Monoclinic Ta3Se2S2 from first principles

Ta3Se2S2 was built from Ta3Te4 (C2/m; itself made from V3Te4 by substitution) by replacing Te by S, then replacing 50% of the S by Se in an ordered pattern.

We optimised the atoms and lattice with plane-wave PBE, keeping the symmetry. For comparison we relaxed it with the machine-learned potential MACE-MPA-0.

Computing times, on virtual CPUs of a shared Intel Xeon (Granite Rapids) server
Method | k-points | One run
PBE | 12×7×12 | 4.5 min on 2 CPUs
r2SCAN | 12×7×12 | 4.6 min on 1 CPU
MACE-MPA-0 | n/a | under 1 s on 1 CPU
One run is the wall time to compute the 7-atom cell from scratch, at fixed geometry with those k-points, plus any analysis of its bands, orbitals and charges, which differs between methods.

A machine-learned potential finds that this structure, once disturbed, distorts and gains at least 19 meV per atom. The density of states is a broadened average over interpolated bands, and can be 20% or more from the value at the Fermi level itself. The formation energy's elemental references include the S8 molecule.

The crystal is monoclinic (Cm). Its primitive cell in extended XYZ format, in Å:
7
Lattice="0 3.3074 0 -2.5163 0 5.6986 6.9424 -1.6537 -0.0145" pbc="T T T"
S -0.488 1.654 5.554
S 4.019 1.654 3.169
Se 4.993 0 0.189
Se 0.234 0 2.515
Ta 2.753 0 1.833
Ta 1.665 1.654 3.876
Ta -2.415 0 5.614

Formation energy (eV/atom): PBE gives −0.779, MACE-MPA-0 gives −0.778
Volume per atom (Å³): PBE gives 18.67, MACE-MPA-0 gives 18.50
Bulk modulus (GPa): MACE-MPA-0 gives 110
Density of states within 0.4 eV of E_F (states/eV per atom): PBE gives 0.46

It has no band gap in PBE, and the states at the Fermi level are mainly Ta d.

At 0 K, MACE-MPA-0 finds it unstable, with imaginary vibration in a supercell of 56 atoms (down to 48i cm⁻¹).